Relaxed structures: GeBi2Sb2Te7

In GeBi2Sb2Te7, one Bi atom in 6 (site 1 of 2) was replaced by Sn or Pb. All runs used one cell of 36 atoms, in which the atoms and the lattice relaxed.

Sn substituting for Bi (site 1 of 2) in GeBi2Sb2Te7 (P3m1), 1 in 6, relaxed in rev-vdW-DF2 (VASP):
{"group": "P31m", "cell": {"a": 7.5, "c": 23.696}, "sites": [["Bi", "2b", "1/3", "2/3", 0.087], ["Bi", "3c", 0, 0.333, 0.6575], ["Ge", "3c", 0, 0.6657, 0.4972], ["Sb", "1a", 0, 0, 0.3411], ["Sb", "2b", "1/3", "2/3", 0.3426], ["Sb", "3c", 0, 0.3347, 0.916], ["Sn", "1a", 0, 0, 0.085], ["Te", "1a", 0, 0, 0.5684], ["Te", "1a", 0, 0, 0.843], ["Te", "2b", "1/3", "2/3", 0.5682], ["Te", "2b", "1/3", "2/3", 0.8431], ["Te", "3c", 0, 0.3276, 0.1608], ["Te", "3c", 0, 0.3336, 0.4274], ["Te", "3c", 0, 0.6657, 0.27], ["Te", "3c", 0, 0.6663, 0.9981], ["Te", "3c", 0, 0.6664, 0.7332]]}

Pb substituting for Bi (site 1 of 2) in GeBi2Sb2Te7 (P3m1), 1 in 6, relaxed in rev-vdW-DF2 (VASP):
{"group": "P31m", "cell": {"a": 7.51, "c": 23.722}, "sites": [["Bi", "2b", "1/3", "2/3", 0.9124], ["Bi", "3c", 0, 0.667, 0.3426], ["Ge", "3c", 0, 0.3342, 0.5026], ["Pb", "1a", 0, 0, 0.9148], ["Sb", "1a", 0, 0, 0.6578], ["Sb", "2b", "1/3", "2/3", 0.6572], ["Sb", "3c", 0, 0.667, 0.085], ["Te", "1a", 0, 0, 0.1581], ["Te", "1a", 0, 0, 0.4316], ["Te", "2b", "1/3", "2/3", 0.1575], ["Te", "2b", "1/3", "2/3", 0.4319], ["Te", "3c", 0, 0.3314, 0.7292], ["Te", "3c", 0, 0.3336, 0.2671], ["Te", "3c", 0, 0.3376, 0.0035], ["Te", "3c", 0, 0.6623, 0.8376], ["Te", "3c", 0, 0.6655, 0.5722]]}
